Relaxed structures: Sr2Au2Sb

The amount of Bi in Sr2Au2Sb was varied, by putting it in place of one Sb atom in cells of 30 and 20 atoms. In each cell the atoms and the lattice relaxed.

Sr2Au2Sb (Immm), relaxed in PBEsol:
{"group": "Immm", "cell": {"a": 4.549, "b": 6.59, "c": 8.874}, "sites": [["Au", "4g", 0, 0.2908, 0], ["Sb", "2b", 0, 0.5, 0.5], ["Sr", "4i", 0, 0, 0.2921]]}

Sr2Au2Sb (Immm), relaxed in HSE06:
{"group": "Immm", "cell": {"a": 4.607, "b": 6.713, "c": 8.986}, "sites": [["Au", "4g", 0, 0.2923, 0], ["Sb", "2b", 0, 0.5, 0.5], ["Sr", "4i", 0, 0, 0.2911]]}

Sr2Au2Sb (Immm), relaxed in HISS:
{"group": "Immm", "cell": {"a": 4.583, "b": 6.699, "c": 9.025}, "sites": [["Au", "4g", 0, 0.2923, 0], ["Sb", "2b", 0, 0.5, 0.5], ["Sr", "4i", 0, 0, 0.2913]]}

Bi substituting for Sb in Sr2Au2Sb (Immm), 16.7% Bi, relaxed in r2SCAN:
{"group": "C2/m", "cell": {"a": 9.973, "b": 20.253, "c": 9.335, "beta": 117.9}, "sites": [["Au", "8j", 0.0002, 0.099, 0.2552], ["Au", "8j", 0.0006, 0.2357, 0.751], ["Au", "8j", 0.0017, 0.4314, 0.7508], ["Bi", "2a", 0, 0, 0], ["Sb", "2c", 0, 0, 0.5], ["Sb", "4g", 0, 0.3332, 0], ["Sb", "4h", 0, 0.3338, 0.5], ["Sr", "4i", 0.2092, 0.5, 0.6018], ["Sr", "4i", 0.2092, 0.5, 0.1075], ["Sr", "8j", 0.2103, 0.167, 0.1053], ["Sr", "8j", 0.2112, 0.1672, 0.6057]]}

Bi substituting for Sb in Sr2Au2Sb (Immm), 16.7% Bi, relaxed in PBEsol:
{"group": "C2/m", "cell": {"a": 9.98, "b": 19.754, "c": 9.172, "beta": 117.36}, "sites": [["Au", "8j", 0.0004, 0.0983, 0.2559], ["Au", "8j", 0.0009, 0.237, 0.7511], ["Au", "8j", 0.0019, 0.4303, 0.751], ["Bi", "2a", 0, 0, 0], ["Sb", "2c", 0, 0, 0.5], ["Sb", "4g", 0, 0.3334, 0], ["Sb", "4h", 0, 0.3337, 0.5], ["Sr", "4i", 0.2071, 0.5, 0.6007], ["Sr", "4i", 0.2072, 0.5, 0.1065], ["Sr", "8j", 0.208, 0.167, 0.1041], ["Sr", "8j", 0.2092, 0.1674, 0.6046]]}

Bi substituting for Sb in Sr2Au2Sb (Immm), 16.7% Bi, relaxed in HSE06:
{"group": "C2/m", "cell": {"a": 10.085, "b": 20.229, "c": 9.272, "beta": 117.37}, "sites": [["Au", "8j", 0.0003, 0.0987, 0.2555], ["Au", "8j", 0.0008, 0.2362, 0.751], ["Au", "8j", 0.0018, 0.431, 0.7508], ["Bi", "2a", 0, 0, 0], ["Sb", "2c", 0, 0, 0.5], ["Sb", "4g", 0, 0.3331, 0], ["Sb", "4h", 0, 0.3339, 0.5], ["Sr", "4i", 0.2086, 0.5, 0.6015], ["Sr", "4i", 0.2086, 0.5, 0.1071], ["Sr", "8j", 0.2097, 0.167, 0.1049], ["Sr", "8j", 0.2108, 0.1673, 0.6054]]}

Bi substituting for Sb in Sr2Au2Sb (Immm), 16.7% Bi, relaxed in HISS:
{"group": "C2/m", "cell": {"a": 10.103, "b": 20.186, "c": 9.237, "beta": 117.21}, "sites": [["Au", "8j", 0.0003, 0.0988, 0.7559], ["Au", "8j", 0.0008, 0.2362, 0.2512], ["Au", "8j", 0.0017, 0.431, 0.2507], ["Bi", "2c", 0, 0, 0.5], ["Sb", "2a", 0, 0, 0], ["Sb", "4g", 0, 0.3338, 0], ["Sb", "4h", 0, 0.333, 0.5], ["Sr", "4i", 0.2085, 0.5, 0.6069], ["Sr", "4i", 0.2085, 0.5, 0.1015], ["Sr", "8j", 0.2095, 0.1669, 0.6048], ["Sr", "8j", 0.2107, 0.1674, 0.1053]]}

Bi substituting for Sb in Sr2Au2Sb (Immm), 25% Bi, relaxed in r2SCAN:
{"group": "Fmmm", "cell": {"a": 9.373, "b": 13.495, "c": 17.605}, "sites": [["Au", "16m", 0, 0.1029, 0.2494], ["Au", "16o", 0.2441, 0.1478, 0.5], ["Bi", "4a", 0, 0, 0], ["Sb", "4b", 0, 0, 0.5], ["Sb", "8f", 0.25, 0.25, 0.25], ["Sr", "16m", 0, 0.2496, 0.1056], ["Sr", "16n", 0.2474, 0, 0.3543]]}

Bi substituting for Sb in Sr2Au2Sb (Immm), 25% Bi, relaxed in PBEsol:
{"group": "Fmmm", "cell": {"a": 9.178, "b": 13.221, "c": 17.704}, "sites": [["Au", "16m", 0, 0.1042, 0.2494], ["Au", "16o", 0.2434, 0.1466, 0.5], ["Bi", "4a", 0, 0, 0], ["Sb", "4b", 0, 0, 0.5], ["Sb", "8f", 0.25, 0.25, 0.25], ["Sr", "16m", 0, 0.2494, 0.1047], ["Sr", "16n", 0.2474, 0, 0.3535]]}

Bi substituting for Sb in Sr2Au2Sb (Immm), 25% Bi, relaxed in HSE06:
{"group": "Fmmm", "cell": {"a": 9.315, "b": 13.471, "c": 17.891}, "sites": [["Au", "16m", 0, 0.1034, 0.2494], ["Au", "16o", 0.244, 0.1473, 0.5], ["Bi", "4a", 0, 0, 0], ["Sb", "4b", 0, 0, 0.5], ["Sb", "8f", 0.25, 0.25, 0.25], ["Sr", "16m", 0, 0.2495, 0.1052], ["Sr", "16n", 0.2475, 0, 0.354]]}

Bi substituting for Sb in Sr2Au2Sb (Immm), 25% Bi, relaxed in HISS:
{"group": "Fmmm", "cell": {"a": 9.262, "b": 13.445, "c": 17.981}, "sites": [["Au", "16m", 0, 0.1034, 0.2495], ["Au", "16o", 0.2433, 0.1473, 0.5], ["Bi", "4a", 0, 0, 0], ["Sb", "4b", 0, 0, 0.5], ["Sb", "8f", 0.25, 0.25, 0.25], ["Sr", "16m", 0, 0.2492, 0.1051], ["Sr", "16n", 0.2476, 0, 0.3539]]}
